Relaxed structures: Zr2Cu2P3

In Zr2Cu2P3, one P atom in 12 (next to 4 Cu and 3 Zr) was replaced by O, As or Sb. All runs used one cell of 28 atoms, in which the atoms and the lattice relaxed.

Zr2Cu2P3 (P-1), relaxed in r2SCAN:
{"group": "P-1", "cell": {"a": 3.673, "b": 6.999, "c": 9.228, "alpha": 79.98, "beta": 78.53, "gamma": 74.79}, "sites": [["Cu", "2i", 0.0919, 0.9864, 0.83], ["Cu", "2i", 0.4528, 0.2754, 0.8184], ["P", "2i", 0.1151, 0.7427, 0.0275], ["P", "2i", 0.3311, 0.0111, 0.3266], ["P", "2i", 0.4031, 0.5507, 0.6429], ["Zr", "2i", 0.096, 0.2604, 0.5478], ["Zr", "2i", 0.2383, 0.3666, 0.1571]]}

Zr2Cu2P3 (P-1), relaxed in PBEsol:
{"group": "P-1", "cell": {"a": 3.637, "b": 6.923, "c": 9.106, "alpha": 93.27, "beta": 101.51, "gamma": 105.21}, "sites": [["Cu", "2i", 0.0763, 0.9816, 0.1711], ["Cu", "2i", 0.2697, 0.7225, 0.8167], ["P", "2i", 0.0431, 0.4468, 0.6392], ["P", "2i", 0.1417, 0.2549, 0.0287], ["P", "2i", 0.3434, 0.015, 0.6719], ["Zr", "2i", 0.3542, 0.2594, 0.4487], ["Zr", "2i", 0.3934, 0.6301, 0.1567]]}

Zr2Cu2P3 (P-1), relaxed in HSE06:
{"group": "P-1", "cell": {"a": 3.669, "b": 6.983, "c": 9.229, "alpha": 80.07, "beta": 78.54, "gamma": 74.78}, "sites": [["Cu", "2i", 0.0916, 0.9862, 0.831], ["Cu", "2i", 0.4526, 0.2763, 0.818], ["P", "2i", 0.1176, 0.7387, 0.0263], ["P", "2i", 0.3289, 0.0125, 0.3295], ["P", "2i", 0.4028, 0.5536, 0.6408], ["Zr", "2i", 0.0946, 0.2611, 0.5492], ["Zr", "2i", 0.2381, 0.3659, 0.1582]]}

O substituting for P (next to 4 Cu and 3 Zr) in Zr2Cu2P3 (P-1), 1 in 12, relaxed in r2SCAN:
28
Lattice="-6.6854 1.8178 -0.074 -0.0029 7.2609 -0.005 -1.1764 -1.8087 -9.117" pbc="T T T"
P -2.77 1.839 -8.967
O -5.576 3.624 -8.867
P -2.866 5.448 -8.921
Zr -5.184 1.885 -7.753
Zr -5.218 5.38 -7.755
Cu -7.647 3.629 -7.665
Cu -7.568 7.27 -7.628
Cu -2.822 0.012 -7.541
Cu -2.736 3.644 -7.481
P -7.378 1.841 -6.265
P -7.382 5.433 -6.239
P -4.384 -0.004 -5.9
P -4.368 3.645 -5.872
Zr -2.376 1.81 -5.003
Zr -2.357 5.462 -5.001
Zr -5.511 1.819 -4.247
Zr -5.482 5.451 -4.141
P -3.471 3.637 -3.273
P -3.463 7.258 -3.277
P -0.514 1.812 -3.006
P -0.555 5.453 -2.993
Cu -5.191 3.563 -1.824
Cu -5.201 7.339 -1.846
Cu -0.357 -0.003 -1.598
Cu -0.293 3.637 -1.648
Zr -2.712 1.813 -1.465
Zr -2.85 5.452 -1.381
P -5.048 1.82 -0.306

O substituting for P (next to 4 Cu and 3 Zr) in Zr2Cu2P3 (P-1), 1 in 12, relaxed in PBEsol:
28
Lattice="-6.5952 1.7978 -0.0326 -0.0025 7.1818 -0.0041 -1.1055 -1.79 -9.0288" pbc="T T T"
P -2.671 1.814 -8.854
O -5.498 3.584 -8.767
P -2.749 5.391 -8.809
Zr -5.045 1.855 -7.661
Zr -5.078 5.333 -7.662
Cu -7.409 3.59 -7.602
Cu -7.394 7.189 -7.5
Cu -2.738 0.015 -7.417
Cu -2.662 3.595 -7.374
P -7.219 1.83 -6.149
P -7.218 5.363 -6.128
P -4.321 -0.004 -5.791
P -4.3 3.603 -5.769
Zr -2.304 1.793 -4.975
Zr -2.294 5.4 -4.968
Zr -5.425 1.801 -4.149
Zr -5.405 5.39 -4.066
P -3.393 3.598 -3.259
P -3.383 7.18 -3.264
P -0.515 1.796 -2.975
P -0.557 5.387 -2.965
Cu -5.092 3.54 -1.774
Cu -5.102 7.245 -1.799
Cu -0.368 -0.006 -1.588
Cu -0.293 3.599 -1.616
Zr -2.689 1.795 -1.439
Zr -2.823 5.392 -1.342
P -5.003 1.799 -0.282

O substituting for P (next to 4 Cu and 3 Zr) in Zr2Cu2P3 (P-1), 1 in 12, relaxed in HSE06:
28
Lattice="-6.6752 1.8146 -0.0688 -0.0015 7.2528 -0.0051 -1.1679 -1.8067 -9.1179" pbc="T T T"
P -2.798 1.835 -8.974
O -5.542 3.622 -8.855
P -2.883 5.441 -8.931
Zr -5.172 1.888 -7.738
Cu -7.605 3.621 -7.709
Zr -5.197 5.366 -7.734
Cu -7.54 7.263 -7.621
Cu -2.809 0.01 -7.531
Cu -2.725 3.638 -7.476
P -7.352 1.848 -6.238
P -7.36 5.417 -6.212
P -4.386 -0.004 -5.883
P -4.372 3.64 -5.851
Zr -2.37 1.806 -5.019
Zr -2.345 5.455 -5.016
Zr -5.488 1.819 -4.229
Zr -5.46 5.443 -4.127
P -3.458 3.632 -3.287
P -3.443 7.249 -3.293
P -0.518 1.806 -3.034
P -0.561 5.453 -3.021
Cu -5.18 3.572 -1.806
Cu -5.188 7.319 -1.835
Cu -0.318 3.635 -1.655
Cu -0.356 -0.003 -1.587
Zr -2.707 1.806 -1.476
Zr -2.846 5.448 -1.38
P -5.012 1.818 -0.284

As substituting for P (next to 4 Cu and 3 Zr) in Zr2Cu2P3 (P-1), 1 in 12, relaxed in r2SCAN:
28
Lattice="-6.7643 1.842 -0.0442 -0.0009 7.3648 -0.0006 -1.1499 -1.8403 -9.0261" pbc="T T T"
P -2.85 1.846 -8.797
P -2.855 5.523 -8.788
Zr -5.24 1.82 -7.599
Zr -5.244 5.548 -7.601
Cu -7.631 7.363 -7.53
Cu -2.794 0.003 -7.406
Cu -7.681 3.687 -7.447
Cu -2.8 3.683 -7.401
P -7.465 1.827 -6.113
P -7.461 5.54 -6.104
P -4.445 0 -5.816
P -4.458 3.685 -5.829
Zr -2.393 1.839 -4.931
Zr -2.393 5.527 -4.946
Zr -5.522 1.842 -4.133
Zr -5.516 5.525 -4.123
P -3.429 3.681 -3.235
P -3.434 7.368 -3.237
P -0.45 1.829 -2.961
P -0.446 5.537 -2.963
Cu -5.127 3.616 -1.734
Cu -5.128 7.43 -1.731
Cu -0.351 3.682 -1.606
Cu -0.283 0.002 -1.536
Zr -2.631 5.527 -1.452
Zr -2.656 1.839 -1.429
P -5.045 1.841 -0.265
As -5.083 5.524 -0.281

As substituting for P (next to 4 Cu and 3 Zr) in Zr2Cu2P3 (P-1), 1 in 12, relaxed in PBEsol:
28
Lattice="-6.6818 1.8202 0.0069 0.0007 7.2831 -0.0004 -1.0688 -1.8204 -8.9311" pbc="T T T"
P -2.725 1.826 -8.687
P -2.735 5.459 -8.674
Zr -5.094 1.798 -7.491
Zr -5.096 5.485 -7.491
Cu -7.447 7.279 -7.392
Cu -2.714 0.003 -7.301
Cu -7.492 3.646 -7.308
Cu -2.722 3.64 -7.293
P -7.299 1.804 -5.987
P -7.294 5.479 -5.972
P -4.355 -0.001 -5.694
P -4.368 3.642 -5.705
Zr -2.323 1.817 -4.902
Zr -2.32 5.466 -4.916
Zr -5.431 1.82 -4.021
Zr -5.422 5.463 -4.004
P -3.357 3.639 -3.214
P -3.36 7.286 -3.215
P -0.452 1.804 -2.943
P -0.448 5.479 -2.945
Cu -5.036 3.578 -1.689
Cu -5.037 7.344 -1.687
Cu -0.375 3.641 -1.604
Cu -0.298 0 -1.525
Zr -2.636 1.817 -1.391
Zr -2.618 5.467 -1.416
P -5.001 1.819 -0.231
As -5.046 5.462 -0.248

As substituting for P (next to 4 Cu and 3 Zr) in Zr2Cu2P3 (P-1), 1 in 12, relaxed in HSE06:
28
Lattice="-6.7528 1.8407 -0.0393 -0.0006 7.3607 -0.0002 -1.1416 -1.8399 -9.0204" pbc="T T T"
P -2.868 1.844 -8.8
P -2.876 5.518 -8.791
Zr -5.232 1.819 -7.582
Zr -5.236 5.543 -7.584
Cu -7.614 7.357 -7.532
Cu -2.79 0.003 -7.395
Cu -7.652 3.684 -7.449
Cu -2.799 3.68 -7.389
P -7.438 1.825 -6.08
P -7.434 5.537 -6.068
P -4.452 -0.001 -5.792
P -4.464 3.682 -5.803
Zr -2.392 5.525 -4.954
Zr -2.392 1.838 -4.94
Zr -5.504 1.838 -4.114
Zr -5.496 5.522 -4.101
P -3.403 3.678 -3.251
P -3.41 7.364 -3.253
P -0.458 1.826 -2.984
P -0.454 5.535 -2.986
Cu -5.108 3.618 -1.73
Cu -5.109 7.423 -1.726
Cu -0.345 3.679 -1.594
Cu -0.283 0.002 -1.522
Zr -2.622 5.523 -1.46
Zr -2.646 1.838 -1.436
As -5.049 5.521 -0.272
P -5.005 1.84 -0.25

Sb substituting for P (next to 4 Cu and 3 Zr) in Zr2Cu2P3 (P-1), 1 in 12, relaxed in r2SCAN:
28
Lattice="-6.8077 1.8518 -0.058 -0.0016 7.4013 0.001 -1.1759 -1.8513 -9.0939" pbc="T T T"
P -2.877 1.858 -8.873
P -2.882 5.544 -8.847
Zr -5.26 1.792 -7.604
Zr -5.269 5.608 -7.612
Cu -7.695 7.392 -7.591
Cu -2.819 0.003 -7.47
Cu -2.837 3.7 -7.454
Cu -1.003 1.864 -7.344
P -7.528 1.816 -6.168
P -7.514 5.588 -6.128
P -4.49 3.707 -5.873
P -4.457 -0.007 -5.841
Zr -2.42 5.562 -4.978
Zr -2.423 1.841 -4.946
Zr -5.57 1.847 -4.198
Zr -5.543 5.553 -4.143
P -3.415 3.692 -3.257
P -3.433 7.413 -3.262
P -0.463 1.809 -3.004
P -0.448 5.586 -3.006
Cu -5.16 3.519 -1.849
Cu -5.162 7.582 -1.833
Cu -0.488 3.691 -1.728
Cu -0.286 0.003 -1.539
Zr -2.603 5.569 -1.495
Zr -2.672 1.84 -1.432
Sb -5.21 5.548 -0.335
P -5.056 1.852 -0.245

Sb substituting for P (next to 4 Cu and 3 Zr) in Zr2Cu2P3 (P-1), 1 in 12, relaxed in PBEsol:
28
Lattice="-6.7179 1.8305 -0.0008 -0.0011 7.318 0.0005 -1.0848 -1.83 -9.0013" pbc="T T T"
P -2.739 1.844 -8.771
P -2.754 5.476 -8.732
Zr -5.101 1.773 -7.498
Zr -5.109 5.543 -7.499
Cu -7.498 7.303 -7.451
Cu -2.725 0.008 -7.371
Cu -0.886 1.851 -7.262
Cu -2.751 3.654 -7.343
P -7.349 1.795 -6.044
P -7.33 5.528 -5.987
P -4.353 -0.006 -5.717
P -4.39 3.664 -5.743
Zr -2.339 5.503 -4.952
Zr -2.346 1.819 -4.921
Zr -5.473 1.827 -4.088
Zr -5.442 5.49 -4.013
P -3.337 3.649 -3.238
P -3.355 7.333 -3.245
P -0.459 1.776 -2.981
P -0.449 5.537 -2.985
Cu -5.052 3.48 -1.794
Cu -5.059 7.493 -1.785
Cu -0.527 3.653 -1.739
Cu -0.292 0.001 -1.516
Zr -2.599 5.513 -1.46
Zr -2.643 1.811 -1.386
Sb -5.174 5.486 -0.3
P -5.004 1.827 -0.202

Sb substituting for P (next to 4 Cu and 3 Zr) in Zr2Cu2P3 (P-1), 1 in 12, relaxed in HSE06:
28
Lattice="-6.7921 1.8503 -0.0549 -0.0008 7.3981 0.0017 -1.1695 -1.8515 -9.0906" pbc="T T T"
P -2.894 1.856 -8.885
P -2.908 5.539 -8.856
Zr -5.251 1.79 -7.591
Zr -5.263 5.604 -7.597
Cu -7.68 7.384 -7.596
Cu -2.811 0.004 -7.466
Cu -2.837 3.694 -7.449
Cu -0.975 1.866 -7.342
P -7.5 1.811 -6.138
P -7.483 5.587 -6.09
P -4.461 -0.007 -5.821
P -4.492 3.702 -5.85
Zr -2.424 1.839 -4.954
Zr -2.421 5.56 -4.986
Zr -5.549 1.843 -4.182
Zr -5.516 5.551 -4.125
P -3.391 3.69 -3.271
P -3.414 7.409 -3.279
P -0.47 1.804 -3.03
P -0.455 5.588 -3.031
Cu -5.142 3.523 -1.841
Cu -5.143 7.573 -1.824
Cu -0.471 3.688 -1.725
Cu -0.288 0.005 -1.527
Zr -2.592 5.563 -1.506
Zr -2.66 1.841 -1.442
Sb -5.178 5.546 -0.325
P -5.012 1.85 -0.228
